Relaxed structures: K2TaCl6

Hydrostatic pressure was applied to K2TaCl6. The atoms and the lattice relaxed at each pressure.

K2TaCl6 (Fm-3m), at 0.5 GPa, relaxed in PBEsol (Quantum ESPRESSO):
{"group": "Fm-3m", "cell": {"a": 9.687}, "sites": [["Cl", "24e", 0, 0, 0.2464], ["K", "8c", 0.25, 0.25, 0.25], ["Ta", "4a", 0, 0, 0]]}

K2TaCl6 (Fm-3m), at 1 GPa, relaxed in PBEsol (Quantum ESPRESSO):
{"group": "Fm-3m", "cell": {"a": 9.612}, "sites": [["Cl", "24e", 0, 0, 0.2479], ["K", "8c", 0.25, 0.25, 0.25], ["Ta", "4a", 0, 0, 0]]}

K2TaCl6 (Fm-3m), at 2 GPa, relaxed in PBEsol (Quantum ESPRESSO):
{"group": "Fm-3m", "cell": {"a": 9.492}, "sites": [["Cl", "24e", 0, 0, 0.2503], ["K", "8c", 0.25, 0.25, 0.25], ["Ta", "4a", 0, 0, 0]]}
